Relaxed structures: LiZnSb

A uniaxial stress strained LiZnSb along [010]. Positive strain is tensile. Indices refer to the conventional cell of the ordered crystal (Cmc21). On the hexagonal axes of the simpler crystal in which Li and Zn aren't told apart, [010] is of the type <10-10>. The atoms and the rest of the lattice relaxed, so that the only stress is the imposed one.

LiZnSb (P63mc), relaxed in LDA (GPAW):
{"group": "P6_3mc", "cell": {"a": 4.328, "c": 7.004}, "sites": [["Li", "2a", 0, 0, 0.1733], ["Sb", "2b", "1/3", "2/3", 0.395], ["Zn", "2b", "1/3", "2/3", 0.0126]]}

LiZnSb (P63mc), -2.4% uniaxial strain along [010], relaxed in LDA (GPAW):
{"group": "Cmc2_1", "cell": {"a": 4.376, "b": 7.317, "c": 7.022}, "sites": [["Li", "4a", 0, 0.0076, 0.3263], ["Sb", "4a", 0, 0.331, 0.6057], ["Zn", "4a", 0, 0.3319, 0.9871]]}

LiZnSb (P63mc), -1.2% uniaxial strain along [010], relaxed in LDA (GPAW):
{"group": "Cmc2_1", "cell": {"a": 4.352, "b": 7.407, "c": 7.013}, "sites": [["Li", "4a", 0, 0.0038, 0.3266], ["Sb", "4a", 0, 0.3322, 0.6052], ["Zn", "4a", 0, 0.3327, 0.9872]]}

LiZnSb (P63mc), +1.2% uniaxial strain along [010], relaxed in LDA (GPAW):
{"group": "Cmc2_1", "cell": {"a": 4.306, "b": 7.587, "c": 6.994}, "sites": [["Li", "4a", 0, 0.0038, 0.3266], ["Sb", "4a", 0, 0.3345, 0.1048], ["Zn", "4a", 0, 0.3338, 0.4876]]}

LiZnSb (P63mc), +2.4% uniaxial strain along [010], relaxed in LDA (GPAW):
{"group": "Cmc2_1", "cell": {"a": 4.285, "b": 7.677, "c": 6.984}, "sites": [["Li", "4a", 0, 0.0076, 0.3262], ["Sb", "4a", 0, 0.3357, 0.1049], ["Zn", "4a", 0, 0.3341, 0.4879]]}

LiZnSb (P63mc), +2.4% uniaxial strain along [010], other dimensions held, relaxed in LDA (GPAW):
{"group": "Cmc2_1", "cell": {"a": 4.328, "b": 7.677, "c": 7.003}, "sites": [["Li", "4a", 0, 0.0053, 0.3265], ["Sb", "4a", 0, 0.335, 0.1047], ["Zn", "4a", 0, 0.3338, 0.4879]]}
